Al4AsPSb2 (Cm)

Al4AsPSb2 was built from Al2AsSb (Cm; itself made from AlSb by substitution) by replacing 50% of the As by P in an ordered pattern.

Method
Structure relaxed by PBE in the program VASP. Also run on that structure: the hybrid HSE06@PBE (GPAW) and r2SCAN (GPAW). Relaxed separately: the machine-learned potential MACE-MPA-0.

Computing times, on virtual CPUs of a shared server
Method | k-points | One run
PBE (VASP) | 6×6×3 | not given
r2SCAN (GPAW) | 6×6×3 | 4.7 min on 4 CPUs
HSE06@PBE (GPAW) | 3×3×2 | 1.8 min on 2 CPUs
MACE-MPA-0 | n/a | under 1 s on 1 CPU
One run is the wall time to compute the 8-atom cell from scratch, at fixed geometry with those k-points, plus any analysis of its bands, orbitals and charges, which differs between methods.

The HSE06@PBE k-mesh misses a band edge, which was reached by a step of 0.09 eV along the PBE bands. The formation energy's elemental references include orthorhombic P.

Structure
Monoclinic, Cm (No. 8), with a = 13.848 Å, b = 4.187 Å, c = 7.258 Å, β = 100.1°
Al 2a (0.0024, 0, 0.979), 2a (0.4934, 0, 0.524), 2a (0.7397, 0, 0.230), 2a (0.2640, 0, 0.768)
P 2a (0.4408, 0, 0.822)
As 2a (0.1851, 0, 0.051)
Sb 2a (0.9352, 0, 0.307), 2a (0.6895, 0, 0.569)

Properties
Band gap (eV): PBE gives 0.94, HSE06@PBE gives 1.59, r2SCAN gives 1.24
Formation energy (eV/atom): PBE gives −0.322, MACE-MPA-0 gives −0.323
Volume per atom (Å³): PBE gives 25.89, MACE-MPA-0 gives 25.47
Bulk modulus (GPa): PBE gives 60, MACE-MPA-0 gives 65
Harmonic-mean electron mass (m_e): PBE gives 0.364
Harmonic-mean hole mass (m_e): PBE gives 0.22
Shear modulus (GPa): PBE gives 35, MACE-MPA-0 gives 30

In PBE the gap is indirect; the valence edge is mainly Sb p.

Stability
At 0 K, PBE finds no imaginary vibration at the zone centre.